Cd2PdIn (F-43m)

This crystal was modelled from Mg2PdIn (F-43m; itself made from Li2PdIn by substitution) by replacing Mg by Cd.

How was it computed?
VASP relaxed the cell in r2SCAN, with PBE PAW potentials (Pd, Cd, In_d), a 520 eV cutoff, Gaussian smearing of 0.1 eV. That geometry also served for WC (Quantum ESPRESSO). A copy was also relaxed with PBEsol (VASP) and the machine-learned potential MACE-MPA-0.

Computing times, on virtual CPUs of a shared server
Method | k-points | One run
r2SCAN (VASP) | 11×11×11 | not given
r2SCAN (GPAW) | 11×11×11 | 2.5 min on 6 CPUs
PBEsol (VASP) | 11×11×11 | not given
WC (Quantum ESPRESSO) | 11×11×11 | not given
r2SCAN+SOC (VASP) | 11×11×11 | not given
MACE-MPA-0 | n/a | under 1 s on 1 CPU
One run is the wall time to compute the 4-atom cell from scratch, at fixed geometry with those k-points, plus any analysis of its bands, orbitals and charges, which differs between methods.

A machine-learned potential finds that this structure, once disturbed, distorts and gains at least 75 meV per atom. The density of states is a broadened average over interpolated bands, and can be 20% or more from the value at the Fermi level itself. The Fermi velocity is from interpolated bands, which at times puts it 10 to 20% too low.

Where are the atoms?
The crystal is cubic (F-43m). Its primitive cell in fractional coordinates:
a, b, c = 4.776, 4.776, 4.776 Å; α, β, γ = 60°, 60°, 60°
Cd 0.5 0.5 0.5
Cd 0.75 0.75 0.75
Pd 0 0 0
In 0.25 0.25 0.25

What is known of its stability?
At 0 K, MACE-MPA-0 finds it unstable against strain.

What does the calculation predict?
Formation energy (eV/atom): r2SCAN gives −0.169, PBEsol gives −0.155, MACE-MPA-0 gives −0.148
Volume per atom (Å³): r2SCAN gives 19.26, PBEsol gives 18.75, MACE-MPA-0 gives 19.88
Density of states at E_F (states/eV per atom): r2SCAN gives 0.23, PBEsol gives 0.25, WC gives 0.26
Mean Fermi velocity (10⁵ m/s): r2SCAN gives 13.1, PBEsol gives 12.0, WC gives 11.2

It has no band gap in r2SCAN.